Relaxed structures: Mn2AlB2

A uniaxial stress strained Mn2AlB2 along [100]. Positive strain is tensile. The atoms and the rest of the lattice relaxed, so that the only stress is the imposed one.

Mn2AlB2 (Cmmm), spin-polarized, relaxed in r2SCAN+rVV10:
{"group": "Cmmm", "cell": {"a": 2.865, "b": 11.016, "c": 2.809}, "sites": [["Al", "2c", 0, 0.5, 0.5], ["B", "4j", 0, 0.2948, 0.5], ["Mn", "4i", 0, 0.146, 0]]}

Mn2AlB2 (Cmmm), -2% uniaxial strain along [100], spin-polarized, relaxed in r2SCAN:
{"group": "Cmmm", "cell": {"a": 2.811, "b": 11.145, "c": 2.823}, "sites": [["Al", "2c", 0, 0.5, 0.5], ["B", "4j", 0, 0.2954, 0.5], ["Mn", "4i", 0, 0.147, 0]]}

Mn2AlB2 (Cmmm), -2% uniaxial strain along [100], spin-polarized, relaxed in PBEsol:
{"group": "Cmmm", "cell": {"a": 2.813, "b": 11.121, "c": 2.809}, "sites": [["Al", "2c", 0, 0.5, 0.5], ["B", "4j", 0, 0.2951, 0.5], ["Mn", "4i", 0, 0.1464, 0]]}

Mn2AlB2 (Cmmm), -2% uniaxial strain along [100], spin-polarized, relaxed in r2SCAN+rVV10:
{"group": "Cmmm", "cell": {"a": 2.808, "b": 11.122, "c": 2.819}, "sites": [["Al", "2c", 0, 0.5, 0.5], ["B", "4j", 0, 0.2955, 0.5], ["Mn", "4i", 0, 0.1468, 0]]}

Mn2AlB2 (Cmmm), -2% uniaxial strain along [100], spin-polarized, relaxed in HSE06:
{"group": "Cmmm", "cell": {"a": 2.809, "b": 11.058, "c": 2.804}, "sites": [["Al", "2c", 0, 0.5, 0.5], ["B", "4j", 0, 0.2962, 0.5], ["Mn", "4i", 0, 0.1469, 0]]}

Mn2AlB2 (Cmmm), -1% uniaxial strain along [100], spin-polarized, relaxed in r2SCAN:
{"group": "Cmmm", "cell": {"a": 2.84, "b": 11.098, "c": 2.818}, "sites": [["Al", "2c", 0, 0.5, 0.5], ["B", "4j", 0, 0.2951, 0.5], ["Mn", "4i", 0, 0.1467, 0]]}

Mn2AlB2 (Cmmm), -1% uniaxial strain along [100], spin-polarized, relaxed in PBEsol:
{"group": "Cmmm", "cell": {"a": 2.841, "b": 11.057, "c": 2.802}, "sites": [["Al", "2c", 0, 0.5, 0.5], ["B", "4j", 0, 0.2947, 0.5], ["Mn", "4i", 0, 0.1456, 0]]}

Mn2AlB2 (Cmmm), -1% uniaxial strain along [100], spin-polarized, relaxed in r2SCAN+rVV10:
{"group": "Cmmm", "cell": {"a": 2.836, "b": 11.074, "c": 2.813}, "sites": [["Al", "2c", 0, 0.5, 0.5], ["B", "4j", 0, 0.2952, 0.5], ["Mn", "4i", 0, 0.1465, 0]]}

Mn2AlB2 (Cmmm), -1% uniaxial strain along [100], spin-polarized, relaxed in HSE06:
{"group": "Cmmm", "cell": {"a": 2.837, "b": 11.007, "c": 2.801}, "sites": [["Al", "2c", 0, 0.5, 0.5], ["B", "4j", 0, 0.2958, 0.5], ["Mn", "4i", 0, 0.1466, 0]]}

Mn2AlB2 (Cmmm), +1% uniaxial strain along [100], spin-polarized, relaxed in r2SCAN:
{"group": "Cmmm", "cell": {"a": 2.897, "b": 10.98, "c": 2.81}, "sites": [["Al", "2c", 0, 0.5, 0.5], ["B", "4j", 0, 0.2944, 0.5], ["Mn", "4i", 0, 0.1459, 0]]}

Mn2AlB2 (Cmmm), +1% uniaxial strain along [100], spin-polarized, relaxed in PBEsol:
{"group": "Cmmm", "cell": {"a": 2.899, "b": 10.948, "c": 2.794}, "sites": [["Al", "2c", 0, 0.5, 0.5], ["B", "4j", 0, 0.2941, 0.5], ["Mn", "4i", 0, 0.145, 0]]}

Mn2AlB2 (Cmmm), +1% uniaxial strain along [100], spin-polarized, relaxed in r2SCAN+rVV10:
{"group": "Cmmm", "cell": {"a": 2.894, "b": 10.958, "c": 2.805}, "sites": [["Al", "2c", 0, 0.5, 0.5], ["B", "4j", 0, 0.2945, 0.5], ["Mn", "4i", 0, 0.1457, 0]]}

Mn2AlB2 (Cmmm), +1% uniaxial strain along [100], spin-polarized, relaxed in HSE06:
{"group": "Cmmm", "cell": {"a": 2.895, "b": 10.931, "c": 2.795}, "sites": [["Al", "2c", 0, 0.5, 0.5], ["B", "4j", 0, 0.2951, 0.5], ["Mn", "4i", 0, 0.1466, 0]]}

Mn2AlB2 (Cmmm), +2% uniaxial strain along [100], spin-polarized, relaxed in r2SCAN:
{"group": "Cmmm", "cell": {"a": 2.926, "b": 10.93, "c": 2.807}, "sites": [["Al", "2c", 0, 0.5, 0.5], ["B", "4j", 0, 0.2941, 0.5], ["Mn", "4i", 0, 0.1457, 0]]}

Mn2AlB2 (Cmmm), +2% uniaxial strain along [100], spin-polarized, relaxed in PBEsol:
{"group": "Cmmm", "cell": {"a": 2.927, "b": 10.9, "c": 2.791}, "sites": [["Al", "2c", 0, 0.5, 0.5], ["B", "4j", 0, 0.2938, 0.5], ["Mn", "4i", 0, 0.1449, 0]]}

Mn2AlB2 (Cmmm), +2% uniaxial strain along [100], spin-polarized, relaxed in r2SCAN+rVV10:
{"group": "Cmmm", "cell": {"a": 2.922, "b": 10.91, "c": 2.802}, "sites": [["Al", "2c", 0, 0.5, 0.5], ["B", "4j", 0, 0.2942, 0.5], ["Mn", "4i", 0, 0.1455, 0]]}

Mn2AlB2 (Cmmm), +2% uniaxial strain along [100], spin-polarized, relaxed in HSE06:
{"group": "Cmmm", "cell": {"a": 2.923, "b": 10.897, "c": 2.792}, "sites": [["Al", "2c", 0, 0.5, 0.5], ["B", "4j", 0, 0.2948, 0.5], ["Mn", "4i", 0, 0.1467, 0]]}

Mn2AlB2 (Cmmm), +2% uniaxial strain along [100], other dimensions held, spin-polarized, relaxed in r2SCAN:
{"group": "Cmmm", "cell": {"a": 2.926, "b": 11.04, "c": 2.813}, "sites": [["Al", "2c", 0, 0.5, 0.5], ["B", "4j", 0, 0.294, 0.5], ["Mn", "4i", 0, 0.1465, 0]]}

Mn2AlB2 (Cmmm), +2% uniaxial strain along [100], other dimensions held, spin-polarized, relaxed in PBEsol:
{"group": "Cmmm", "cell": {"a": 2.927, "b": 10.997, "c": 2.797}, "sites": [["Al", "2c", 0, 0.5, 0.5], ["B", "4j", 0, 0.2937, 0.5], ["Mn", "4i", 0, 0.1455, 0]]}

Mn2AlB2 (Cmmm), +2% uniaxial strain along [100], other dimensions held, spin-polarized, relaxed in r2SCAN+rVV10:
{"group": "Cmmm", "cell": {"a": 2.922, "b": 11.017, "c": 2.809}, "sites": [["Al", "2c", 0, 0.5, 0.5], ["B", "4j", 0, 0.2942, 0.5], ["Mn", "4i", 0, 0.1463, 0]]}

Mn2AlB2 (Cmmm), +2% uniaxial strain along [100], other dimensions held, spin-polarized, relaxed in HSE06:
{"group": "Cmmm", "cell": {"a": 2.923, "b": 10.966, "c": 2.798}, "sites": [["Al", "2c", 0, 0.5, 0.5], ["B", "4j", 0, 0.2948, 0.5], ["Mn", "4i", 0, 0.147, 0]]}
